InAlGaP2Sb (Cm)

InAlGaP2Sb was derived from InGa2As2Sb (Cm; itself made from GaAs by substitution) by replacing As by P, then replacing 50% of the Ga by Al in an ordered pattern.

Structure relaxed by r2SCAN in our DFT code. Relaxed separately: the hybrid HSE06 (our DFT code) and PBEsol (our DFT code).

Computing times, on virtual CPUs of a shared AMD EPYC server
Method | k-points | One run
r2SCAN (our DFT code) | 7×4×7 | 3.6 min on 1 CPU
PBEsol (our DFT code) | 7×4×7 | 2.7 min on 1 CPU
OFR2 (VASP) | 7×4×7 | not given
rSCAN (VASP) | 7×4×7 | not given
HSE06 (our DFT code) | 7×4×7 | 3 min on 8 CPUs
One run is the wall time to compute the 12-atom cell from scratch, at fixed geometry with those k-points, plus any analysis of its bands, orbitals and charges, which differs between methods.

Spin-orbit coupling is left out of the properties listed below, though the crystal holds Sb. The formation energy's elemental references include orthorhombic P.

The crystal is monoclinic (Cm). Its primitive cell in POSCAR format:
InAlGaP2Sb
1.0
0 4.1202 0
-1.9427 0 8.0488
9.0317 -2.0601 -0.0462
Al Ga P In Sb
2 2 4 2 2
Direct
0.9902 0.9948 0.9805
0.6722 0.8239 0.3445
0.9986 0.5061 0.9971
0.3393 0.1504 0.6786
0.2496 0.8766 0.4992
0.9177 0.2052 0.8355
0.924 0.7131 0.848
0.5762 0.5578 0.1524
0.6563 0.3474 0.3127
0.3412 0.6839 0.6824
0.2561 0.367 0.5122
0.5785 0.0238 0.1569

At 0 K, r2SCAN finds no imaginary vibration at the zone centre. Its r2SCAN energy of mixing from InGa2P2Sb and InAl2P2Sb in the Cm structure is +11 meV/atom.

Band gap (eV): r2SCAN gives 0.00, HSE06 gives 0.28, PBEsol gives 0.00
Formation energy (eV/atom): r2SCAN gives −0.327, HSE06 gives −0.319, PBEsol gives −0.193
Volume per atom (Å³): r2SCAN gives 24.93, HSE06 gives 24.90, PBEsol gives 24.65
Bulk modulus (GPa): PBEsol gives 63

It has no band gap in r2SCAN.